Relaxed structures: Sn3GeO8

In Sn3GeO8, every Sn atom was replaced by Si, Zr or Hf. Each began in the structure of Sn3GeO8, and the atoms and the lattice relaxed within its symmetry.

Sn3GeO8 (Pmmm), relaxed in PBEsol (SIESTA):
{"group": "Pmmm", "cell": {"a": 3.19, "b": 6.65, "c": 6.719}, "sites": [["Ge", "1a", 0, 0, 0], ["O", "2m", 0, 0.2944, 0], ["O", "2n", 0, 0.1937, 0.5], ["O", "2s", 0.5, 0, 0.1814], ["O", "2t", 0.5, 0.5, 0.3056], ["Sn", "1d", 0.5, 0, 0.5], ["Sn", "1f", 0.5, 0.5, 0], ["Sn", "1g", 0, 0.5, 0.5]]}

Zr3GeO8 (Pmmm), relaxed in PBE (VASP):
{"group": "Pmmm", "cell": {"a": 3.189, "b": 6.778, "c": 6.863}, "sites": [["Ge", "1a", 0, 0, 0], ["O", "2m", 0, 0.2921, 0], ["O", "2n", 0, 0.1941, 0.5], ["O", "2s", 0.5, 0, 0.1829], ["O", "2t", 0.5, 0.5, 0.304], ["Zr", "1d", 0.5, 0, 0.5], ["Zr", "1f", 0.5, 0.5, 0], ["Zr", "1g", 0, 0.5, 0.5]]}

Zr3GeO8 (Pmmm), relaxed in PBEsol (SIESTA):
{"group": "Pmmm", "cell": {"a": 3.178, "b": 6.713, "c": 6.796}, "sites": [["Ge", "1a", 0, 0, 0], ["O", "2m", 0, 0.2932, 0], ["O", "2n", 0, 0.194, 0.5], ["O", "2s", 0.5, 0, 0.1842], ["O", "2t", 0.5, 0.5, 0.3044], ["Zr", "1d", 0.5, 0, 0.5], ["Zr", "1f", 0.5, 0.5, 0], ["Zr", "1g", 0, 0.5, 0.5]]}

Zr3GeO8 (Pmmm), held on the lattice of Sn3GeO8, relaxed in r2SCAN (VASP):
{"group": "Pmmm", "cell": {"a": 3.132, "b": 6.596, "c": 6.664}, "sites": [["Ge", "1a", 0, 0, 0], ["O", "2m", 0, 0.2879, 0], ["O", "2n", 0, 0.195, 0.5], ["O", "2s", 0.5, 0, 0.1823], ["O", "2t", 0.5, 0.5, 0.303], ["Zr", "1d", 0.5, 0, 0.5], ["Zr", "1f", 0.5, 0.5, 0], ["Zr", "1g", 0, 0.5, 0.5]]}

Zr3GeO8 (Pmmm), held on the lattice of Sn3GeO8, relaxed in PBE (VASP):
{"group": "Pmmm", "cell": {"a": 3.169, "b": 6.689, "c": 6.756}, "sites": [["Ge", "1a", 0, 0, 0], ["O", "2m", 0, 0.2905, 0], ["O", "2n", 0, 0.1946, 0.5], ["O", "2s", 0.5, 0, 0.1833], ["O", "2t", 0.5, 0.5, 0.3036], ["Zr", "1d", 0.5, 0, 0.5], ["Zr", "1f", 0.5, 0.5, 0], ["Zr", "1g", 0, 0.5, 0.5]]}

Zr3GeO8 (Pmmm), held on the lattice of Sn3GeO8, relaxed in PBEsol (SIESTA):
{"group": "Pmmm", "cell": {"a": 3.19, "b": 6.651, "c": 6.717}, "sites": [["Ge", "1a", 0, 0, 0], ["O", "2m", 0, 0.2927, 0], ["O", "2n", 0, 0.1937, 0.5], ["O", "2s", 0.5, 0, 0.1843], ["O", "2t", 0.5, 0.5, 0.3046], ["Zr", "1d", 0.5, 0, 0.5], ["Zr", "1f", 0.5, 0.5, 0], ["Zr", "1g", 0, 0.5, 0.5]]}
